Relaxed structures: ScGaO3

In ScGaO3, every Ga atom was replaced by Al, In or Bi. Each began in the structure of ScGaO3, and the atoms and the lattice relaxed within its symmetry.

ScInO3 (Cm), relaxed in PBE (VASP):
{"group": "Cm", "cell": {"a": 12.126, "b": 3.253, "c": 6.894, "beta": 106.71}, "sites": [["In", "2a", 0.1381, 0, 0.8223], ["In", "2a", 0.3523, 0, 0.6697], ["O", "2a", 0.0286, 0.5, 0.8091], ["O", "2a", 0.1552, 0, 0.5166], ["O", "2a", 0.2099, 0, 0.1497], ["O", "2a", 0.2942, 0.5, 0.86], ["O", "2a", 0.3387, 0.5, 0.4616], ["O", "2a", 0.47, 0, 0.211], ["Sc", "2a", 0.1456, 0.5, 0.3189], ["Sc", "2a", 0.3674, 0.5, 0.1811]]}

ScBiO3 (Cm), relaxed in PBE (VASP):
{"group": "Cm", "cell": {"a": 13.591, "b": 3.384, "c": 7.132, "beta": 118.09}, "sites": [["Bi", "2a", 0.13, 0, 0.806], ["Bi", "2a", 0.3483, 0, 0.6854], ["O", "2a", 0.0496, 0.5, 0.9154], ["O", "2a", 0.1612, 0, 0.4328], ["O", "2a", 0.2371, 0, 0.1432], ["O", "2a", 0.2666, 0.5, 0.8553], ["O", "2a", 0.3739, 0.5, 0.5059], ["O", "2a", 0.458, 0, 0.2121], ["Sc", "2a", 0.1156, 0.5, 0.2483], ["Sc", "2a", 0.3597, 0.5, 0.1956]]}

ScAlO3 (Cm), held on the lattice of ScGaO3, relaxed in PBE (VASP):
{"group": "Cm", "cell": {"a": 12.011, "b": 3.134, "c": 6.465, "beta": 106.65}, "sites": [["Al", "2a", 0.1019, 0, 0.8072], ["Al", "2a", 0.3502, 0, 0.6817], ["O", "2a", 0.0212, 0.5, 0.7645], ["O", "2a", 0.1694, 0, 0.5775], ["O", "2a", 0.1892, 0, 0.1003], ["O", "2a", 0.332, 0.5, 0.4697], ["O", "2a", 0.3419, 0.5, 0.8522], ["O", "2a", 0.4759, 0, 0.2352], ["Sc", "2a", 0.1503, 0.5, 0.3406], ["Sc", "2a", 0.368, 0.5, 0.171]]}
